Relaxed structures: Al2NP

The amount of C in Al2NP was varied, by putting it in place of one N atom in cells of 28 and 16 atoms. In each cell the atoms and the lattice relaxed.

Al2NP (R-3m), relaxed in PBE+D3 (CP2K):
{"group": "R-3m", "cell": {"a": 3.149, "c": 16.538}, "sites": [["Al", "6c", 0, 0, 0.2367], ["N", "3b", 0, 0, 0.5], ["P", "3a", 0, 0, 0]]}

C substituting for N in Al2NP (R-3m), 14.3% C, relaxed in r2SCAN (VASP):
{"group": "R-3", "cell": {"a": 8.296, "c": 16.598}, "sites": [["Al", "6c", 0, 0, 0.2636], ["Al", "18f", 0.0452, 0.8121, 0.9315], ["Al", "18f", 0.0477, 0.8104, 0.4017], ["C", "3a", 0, 0, 0], ["N", "18f", 0.045, 0.8115, 0.6664], ["P", "3b", 0, 0, 0.5], ["P", "18f", 0.0457, 0.8048, 0.1693]]}

C substituting for N in Al2NP (R-3m), 14.3% C, relaxed in PBE (Quantum ESPRESSO):
{"group": "R-3", "cell": {"a": 8.359, "c": 16.769}, "sites": [["Al", "6c", 0, 0, 0.2364], ["Al", "18f", 0.0456, 0.2332, 0.4315], ["Al", "18f", 0.0477, 0.2374, 0.9015], ["C", "3b", 0, 0, 0.5], ["N", "18f", 0.0446, 0.2333, 0.1666], ["P", "3a", 0, 0, 0], ["P", "18f", 0.0462, 0.2411, 0.6689]]}

C substituting for N in Al2NP (R-3m), 14.3% C, relaxed in PBE+D3 (CP2K):
{"group": "R-3", "cell": {"a": 8.289, "c": 16.656}, "sites": [["Al", "6c", 0, 0, 0.2634], ["Al", "18f", 0.0456, 0.8124, 0.9315], ["Al", "18f", 0.0478, 0.8102, 0.4017], ["C", "3a", 0, 0, 0], ["N", "18f", 0.0448, 0.8112, 0.6666], ["P", "3b", 0, 0, 0.5], ["P", "18f", 0.0461, 0.8051, 0.1687]]}

C substituting for N in Al2NP (R-3m), 25% C, relaxed in r2SCAN (VASP):
{"group": "R-3m", "cell": {"a": 6.27, "c": 16.615}, "sites": [["Al", "6c", 0, 0, 0.2643], ["Al", "18h", 0.0061, 0.5031, 0.7339], ["C", "3a", 0, 0, 0], ["N", "9e", 0, 0.5, 0], ["P", "3b", 0, 0, 0.5], ["P", "9d", 0, 0.5, 0.5]]}

C substituting for N in Al2NP (R-3m), 25% C, relaxed in PBE (Quantum ESPRESSO):
{"group": "R-3m", "cell": {"a": 6.296, "c": 16.897}, "sites": [["Al", "6c", 0, 0, 0.2649], ["Al", "18h", 0.0062, 0.5031, 0.7335], ["C", "3a", 0, 0, 0], ["N", "9e", 0, 0.5, 0], ["P", "3b", 0, 0, 0.5], ["P", "9d", 0, 0.5, 0.5]]}

C substituting for N in Al2NP (R-3m), 25% C, relaxed in PBE+D3 (CP2K):
{"group": "R-3m", "cell": {"a": 6.244, "c": 16.771}, "sites": [["Al", "6c", 0, 0, 0.2648], ["Al", "18h", 0.0061, 0.5031, 0.7336], ["C", "3a", 0, 0, 0], ["N", "9e", 0, 0.5, 0], ["P", "3b", 0, 0, 0.5], ["P", "9d", 0, 0.5, 0.5]]}
